Relaxed structures: AuSn4

Films of AuSn4 with (110) faces were cut to different thicknesses. Each has the bulk's composition, and bare surfaces. The in-plane lattice was held at the bulk's, and all atoms relaxed.

AuSn4 (Ccce), relaxed in LDA (Quantum ESPRESSO):
{"group": "Ccce", "origin": 2, "cell": {"a": 6.486, "b": 11.645, "c": 6.381}, "sites": [["Au", "4b", 0, 0.25, 0.75], ["Sn", "16i", 0.1642, 0.119, 0.0844]]}

The (110) surface of AuSn4 (Ccce), 5.7 Å film, relaxed in LDA (Quantum ESPRESSO):
10
Lattice="6.3764 0 0 0 6.6605 0 0 0 18.1629" pbc="T T F"
Sn 4.967 6.595 6.78
Sn 1.23 3.387 7.584
Sn 1.407 6.42 7.759
Au 3.315 1.694 8.134
Sn 4.288 4.218 8.382
Sn 5.277 0.514 9.781
Au 6.25 3.037 10.029
Sn 1.781 4.972 10.404
Sn 1.958 1.345 10.579
Sn 4.598 4.797 11.383

The (110) surface of AuSn4 (Ccce), 8.5 Å film, relaxed in LDA (Quantum ESPRESSO):
15
Lattice="6.3764 0 0 0 6.6605 0 0 0 21.0015" pbc="T T F"
Sn 4.614 6.272 6.83
Sn 1.139 6.307 7.57
Sn 0.876 3.256 7.806
Au 3.023 1.57 8.089
Sn 4.283 3.928 8.56
Sn 5.347 0.782 9.448
Sn 2.018 4.982 10.251
Au 6.258 3.154 10.501
Sn 2.018 1.327 10.75
Sn 5.347 5.527 11.553
Sn 4.283 2.38 12.441
Au 3.023 4.738 12.913
Sn 0.876 3.053 13.195
Sn 1.139 0.001 13.431
Sn 4.614 0.036 14.171

The (110) surface of AuSn4 (Ccce), 11.4 Å film, relaxed in LDA (Quantum ESPRESSO):
20
Lattice="6.3764 0 0 0 6.6605 0 0 0 23.8401" pbc="T T F"
Sn 4.84 6.355 6.757
Sn 1.323 6.358 7.59
Sn 1.085 3.375 7.801
Au 3.208 1.622 7.93
Sn 4.407 3.995 8.504
Sn 5.353 0.712 9.522
Au 0.013 3.166 10.44
Sn 2.007 1.195 10.491
Sn 2.251 4.849 10.477
Sn 5.358 5.425 11.727
Sn 4.206 2.461 12.113
Sn 1.181 0.03 13.349
Sn 0.937 3.037 13.363
Au 3.175 4.72 13.4
Sn 4.212 0.513 14.318
Sn 5.157 3.891 15.336
Au 6.356 6.264 15.911
Sn 2.104 4.511 16.039
Sn 1.865 1.528 16.25
Sn 4.724 1.531 17.083
